Relaxed structures: In8As7Sb

In In8As7Sb, every In atom was replaced by Al or Ga. Each began in the structure of In8As7Sb, and the atoms and the lattice relaxed within its symmetry.

In8As7Sb (P-4m2), relaxed in LDA (VASP):
{"group": "P-4m2", "cell": {"a": 8.624, "c": 6.072}, "sites": [["As", "1a", 0, 0, 0], ["As", "2g", 0, 0.5, 0.0001], ["As", "4i", 0.2462, 0.2462, 0.5], ["In", "4j", 0, 0.2481, 0.2458], ["In", "4k", 0.2399, 0.5, 0.7374], ["Sb", "1b", 0.5, 0.5, 0]]}

Al8As7Sb (P-4m2), relaxed in PBEsol (our DFT code):
{"group": "P-4m2", "cell": {"a": 8.119, "c": 5.722}, "sites": [["Al", "4j", 0, 0.2475, 0.2457], ["Al", "4k", 0.2382, 0.5, 0.7361], ["As", "1a", 0, 0, 0], ["As", "2g", 0, 0.5, 0.0007], ["As", "4i", 0.2456, 0.2456, 0.5], ["Sb", "1b", 0.5, 0.5, 0]]}

Al8As7Sb (P-4m2), relaxed in LDA (VASP):
{"group": "P-4m2", "cell": {"a": 8.078, "c": 5.693}, "sites": [["Al", "4j", 0, 0.2474, 0.2456], ["Al", "4k", 0.2381, 0.5, 0.7359], ["As", "1a", 0, 0, 0], ["As", "2g", 0, 0.5, 0.0006], ["As", "4i", 0.2456, 0.2456, 0.5], ["Sb", "1b", 0.5, 0.5, 0]]}

Ga8As7Sb (P-4m2), relaxed in r2SCAN (our DFT code):
{"group": "P-4m2", "cell": {"a": 8.107, "c": 5.713}, "sites": [["As", "1a", 0, 0, 0], ["As", "2g", 0, 0.5, 0.9991], ["As", "4i", 0.2461, 0.2461, 0.5], ["Ga", "4j", 0, 0.2476, 0.2458], ["Ga", "4k", 0.2393, 0.5, 0.7372], ["Sb", "1b", 0.5, 0.5, 0]]}

Ga8As7Sb (P-4m2), relaxed in PBEsol (our DFT code):
{"group": "P-4m2", "cell": {"a": 8.096, "c": 5.697}, "sites": [["As", "1a", 0, 0, 0], ["As", "2g", 0, 0.5, 0.9994], ["As", "4i", 0.2462, 0.2462, 0.5], ["Ga", "4j", 0, 0.2476, 0.2458], ["Ga", "4k", 0.2393, 0.5, 0.7371], ["Sb", "1b", 0.5, 0.5, 0]]}

Ga8As7Sb (P-4m2), held on the lattice of In8As7Sb, relaxed in r2SCAN (our DFT code):
{"group": "P-4m2", "cell": {"a": 8.729, "c": 6.158}, "sites": [["As", "1a", 0, 0, 0], ["As", "2g", 0, 0.5, 0.9965], ["As", "4i", 0.2468, 0.2468, 0.5], ["Ga", "4j", 0, 0.2466, 0.2471], ["Ga", "4k", 0.2397, 0.5, 0.7396], ["Sb", "1b", 0.5, 0.5, 0]]}

Ga8As7Sb (P-4m2), held on the lattice of In8As7Sb, relaxed in PBEsol (our DFT code):
{"group": "P-4m2", "cell": {"a": 8.698, "c": 6.127}, "sites": [["As", "1a", 0, 0, 0], ["As", "2g", 0, 0.5, 0.9968], ["As", "4i", 0.2469, 0.2469, 0.5], ["Ga", "4j", 0, 0.2468, 0.247], ["Ga", "4k", 0.2397, 0.5, 0.7394], ["Sb", "1b", 0.5, 0.5, 0]]}
